Crystal record: RuRhFe2P4 (Pm)

This crystal was modelled from RuFeP2 (Pmc21) by replacing 50% of the Ru by Os in an ordered pattern, then replacing Os by Rh.

r2SCAN: meta-GGA DFT (our DFT code), gave the structure
PBEsol: plane-wave DFT (our DFT code), relaxed for itself

Computing times, on virtual CPUs of a shared AMD EPYC server
Method | k-points | One run
r2SCAN (our DFT code) | 11×6×7 | 2.9 min on 2 CPUs
r2SCAN (GPAW) | 11×6×7 | not given
PBEsol (our DFT code) | 11×6×7 | 3.3 min on 1 CPU
TM (VASP) | 11×6×7 | not given
LAK (VASP) | 11×6×7 | not given
PBEsol+DMFT (w2dynamics) | 12×6×6 | not given
One run is the wall time to compute the 8-atom cell from scratch, at fixed geometry with those k-points, plus any analysis of its bands, orbitals and charges, which differs between methods. DMFT's k-points and times are for primitive cells, which can have fewer atoms, and one run covers its bands and all the iterations of its loop.

r2SCAN tends to overstate a metal's moments. The formation energy's elemental references include orthorhombic P. The spins were started parallel, and another order may lie lower.

{"space_group": "Pm (No. 6)", "abc_angstrom": [5.27, 3.212, 5.88], "angles": [90, 90.09, 90], "sites": [["P", "1a", 0.6875, 0, 0.694], ["P", "1a", 0.1913, 0, 0.3079], ["P", "1b", 0.3175, 0.5, 0.8365], ["P", "1b", 0.8037, 0.5, 0.1604], ["Fe", "1a", 0.9968, 0, 0.9653], ["Fe", "1a", 0.4959, 0, 0.0352], ["Rh", "1b", 0.0073, 0.5, 0.5603], ["Ru", "1b", 0.5059, 0.5, 0.4403]]}

Property | Method and value
Formation energy (eV/atom) | r2SCAN gives −0.532, PBEsol gives −0.725
Spin moment per atom (μB) | r2SCAN gives 0.08, PBEsol gives 0.02
Volume per atom (Å³) | r2SCAN gives 12.44, PBEsol gives 12.16

It has no band gap in r2SCAN, and the states at the Fermi level are mainly Fe d and Ru d. The hybrid HSE06 in our DFT code has no result, as its electronic state failed the program's own checks. The hybrid HSEsol in our DFT code has no result, as its electronic state failed the program's own checks. Dynamical mean-field theory (PBEsol+DMFT in w2dynamics; U = 6.6 eV and J = 0.82 eV on Fe d; U = 4.5 eV and J = 0.67 eV on Rh d; U = 4.7 eV and J = 0.62 eV on Ru d; a static U of 2 eV on P p) describes the paramagnet at 600 K. Such results depend on U and J, and some true Mott insulators stay metals. The paramagnet is a Fermi liquid. It has a mass enhancement of 1.3 and no large unscreened d moment.

At 0 K, the machine-learned potential MACE-MPA-0 finds it unstable, with imaginary vibration in a supercell of 32 atoms (down to 33i cm⁻¹).